Relaxed structures: CsLi2BiBr6

Biaxial strain was applied to CsLi2BiBr6 in the (10-10) plane. Positive strain is tensile. Indices refer to the conventional cell of the ordered crystal (R-3). The atoms and the rest of the lattice relaxed, so that the only stress is the imposed one.

CsLi2BiBr6 (R-3), relaxed in r2SCAN+D4:
{"group": "R-3", "cell": {"a": 6.972, "c": 26.121}, "sites": [["Bi", "3b", 0, 0, 0.5], ["Br", "18f", 0.0037, 0.6579, 0.44], ["Cs", "3a", 0, 0, 0], ["Li", "6c", 0, 0, 0.1686]]}

CsLi2BiBr6 (R-3), -1% biaxial strain in the (10-10) plane, relaxed in r2SCAN:
{"group": "P-1", "cell": {"a": 6.944, "b": 7.027, "c": 9.56, "alpha": 68.8, "beta": 68.72, "gamma": 60.43}, "sites": [["Bi", "1h", 0.5, 0.5, 0.5], ["Br", "2i", 0.0927, 0.4443, 0.6811], ["Br", "2i", 0.2192, 0.9032, 0.3206], ["Br", "2i", 0.4439, 0.7815, 0.6798], ["Cs", "1a", 0, 0, 0], ["Li", "2i", 0.1686, 0.1683, 0.4933]]}

CsLi2BiBr6 (R-3), -1% biaxial strain in the (10-10) plane, relaxed in PBEsol:
{"group": "P-1", "cell": {"a": 6.848, "b": 6.929, "c": 9.419, "alpha": 68.75, "beta": 68.69, "gamma": 60.42}, "sites": [["Bi", "1h", 0.5, 0.5, 0.5], ["Br", "2i", 0.0892, 0.4435, 0.6824], ["Br", "2i", 0.2171, 0.9071, 0.319], ["Br", "2i", 0.4431, 0.7838, 0.6814], ["Cs", "1a", 0, 0, 0], ["Li", "2i", 0.1676, 0.1674, 0.4969]]}

CsLi2BiBr6 (R-3), -0.5% biaxial strain in the (10-10) plane, relaxed in r2SCAN:
{"group": "P-1", "cell": {"a": 6.979, "b": 7.019, "c": 9.609, "alpha": 68.74, "beta": 68.71, "gamma": 60.2}, "sites": [["Bi", "1h", 0.5, 0.5, 0.5], ["Br", "2i", 0.0946, 0.4435, 0.6798], ["Br", "2i", 0.2184, 0.9035, 0.321], ["Br", "2i", 0.4434, 0.7819, 0.6791], ["Cs", "1a", 0, 0, 0], ["Li", "2i", 0.1688, 0.1685, 0.4934]]}

CsLi2BiBr6 (R-3), -0.5% biaxial strain in the (10-10) plane, relaxed in PBEsol:
{"group": "P-1", "cell": {"a": 6.883, "b": 6.923, "c": 9.467, "alpha": 68.7, "beta": 68.69, "gamma": 60.21}, "sites": [["Bi", "1h", 0.5, 0.5, 0.5], ["Br", "2i", 0.091, 0.443, 0.6812], ["Br", "2i", 0.2161, 0.9072, 0.3195], ["Br", "2i", 0.4428, 0.7843, 0.6807], ["Cs", "1a", 0, 0, 0], ["Li", "2i", 0.1678, 0.1675, 0.4967]]}

CsLi2BiBr6 (R-3), +0.5% biaxial strain in the (10-10) plane, relaxed in r2SCAN:
{"group": "P-1", "cell": {"a": 7.007, "b": 7.009, "c": 9.686, "alpha": 68.96, "beta": 68.96, "gamma": 60.38}, "sites": [["Bi", "1h", 0.5, 0.5, 0.5], ["Br", "2i", 0.098, 0.7824, 0.6772], ["Br", "2i", 0.2171, 0.5569, 0.322], ["Br", "2i", 0.4424, 0.0971, 0.6779], ["Cs", "1a", 0, 0, 0], ["Li", "2i", 0.1691, 0.1686, 0.4931]]}

CsLi2BiBr6 (R-3), +0.5% biaxial strain in the (10-10) plane, relaxed in PBEsol:
{"group": "P-1", "cell": {"a": 6.911, "b": 6.912, "c": 9.544, "alpha": 68.92, "beta": 68.92, "gamma": 60.39}, "sites": [["Bi", "1h", 0.5, 0.5, 0.5], ["Br", "2i", 0.0946, 0.7848, 0.6788], ["Br", "2i", 0.2144, 0.5579, 0.3206], ["Br", "2i", 0.442, 0.0935, 0.6793], ["Cs", "1a", 0, 0, 0], ["Li", "2i", 0.1679, 0.1677, 0.4963]]}

CsLi2BiBr6 (R-3), +1% biaxial strain in the (10-10) plane, relaxed in r2SCAN:
{"group": "P-1", "cell": {"a": 7.002, "b": 7.006, "c": 9.715, "alpha": 69.21, "beta": 69.21, "gamma": 60.76}, "sites": [["Bi", "1h", 0.5, 0.5, 0.5], ["Br", "2i", 0.0997, 0.7826, 0.6759], ["Br", "2i", 0.2166, 0.5568, 0.3225], ["Br", "2i", 0.4418, 0.098, 0.6772], ["Cs", "1a", 0, 0, 0], ["Li", "2i", 0.1692, 0.1683, 0.4929]]}

CsLi2BiBr6 (R-3), +1% biaxial strain in the (10-10) plane, relaxed in PBEsol:
{"group": "P-1", "cell": {"a": 6.906, "b": 6.908, "c": 9.574, "alpha": 69.15, "beta": 69.16, "gamma": 60.76}, "sites": [["Bi", "1h", 0.5, 0.5, 0.5], ["Br", "2i", 0.0964, 0.7847, 0.6776], ["Br", "2i", 0.2137, 0.558, 0.3211], ["Br", "2i", 0.4415, 0.0942, 0.6786], ["Cs", "1a", 0, 0, 0], ["Li", "2i", 0.1679, 0.1676, 0.4961]]}

CsLi2BiBr6 (R-3), +1% biaxial strain in the (10-10) plane, relaxed in r2SCAN+D4:
{"group": "P-1", "cell": {"a": 6.96, "b": 6.963, "c": 9.65, "alpha": 69.19, "beta": 69.19, "gamma": 60.77}, "sites": [["Bi", "1h", 0.5, 0.5, 0.5], ["Br", "2i", 0.0977, 0.7824, 0.6774], ["Br", "2i", 0.2166, 0.5562, 0.321], ["Br", "2i", 0.4428, 0.0957, 0.6787], ["Cs", "1a", 0, 0, 0], ["Li", "2i", 0.1689, 0.168, 0.4938]]}

CsLi2BiBr6 (R-3), +1% biaxial strain in the (10-10) plane, other dimensions held, relaxed in r2SCAN:
{"group": "P-1", "cell": {"a": 7.031, "b": 7.031, "c": 9.737, "alpha": 68.94, "beta": 68.94, "gamma": 60.49}, "sites": [["Bi", "1h", 0.5, 0.5, 0.5], ["Br", "2i", 0.0995, 0.7823, 0.676], ["Br", "2i", 0.2172, 0.5575, 0.3231], ["Br", "2i", 0.4417, 0.0982, 0.6768], ["Cs", "1a", 0, 0, 0], ["Li", "2i", 0.1691, 0.1687, 0.4925]]}

CsLi2BiBr6 (R-3), +1% biaxial strain in the (10-10) plane, other dimensions held, relaxed in PBEsol:
{"group": "P-1", "cell": {"a": 6.935, "b": 6.935, "c": 9.592, "alpha": 68.92, "beta": 68.92, "gamma": 60.49}, "sites": [["Bi", "1h", 0.5, 0.5, 0.5], ["Br", "2i", 0.0962, 0.7847, 0.6776], ["Br", "2i", 0.2142, 0.5586, 0.3217], ["Br", "2i", 0.4412, 0.0947, 0.6781], ["Cs", "1a", 0, 0, 0], ["Li", "2i", 0.1679, 0.1679, 0.4957]]}
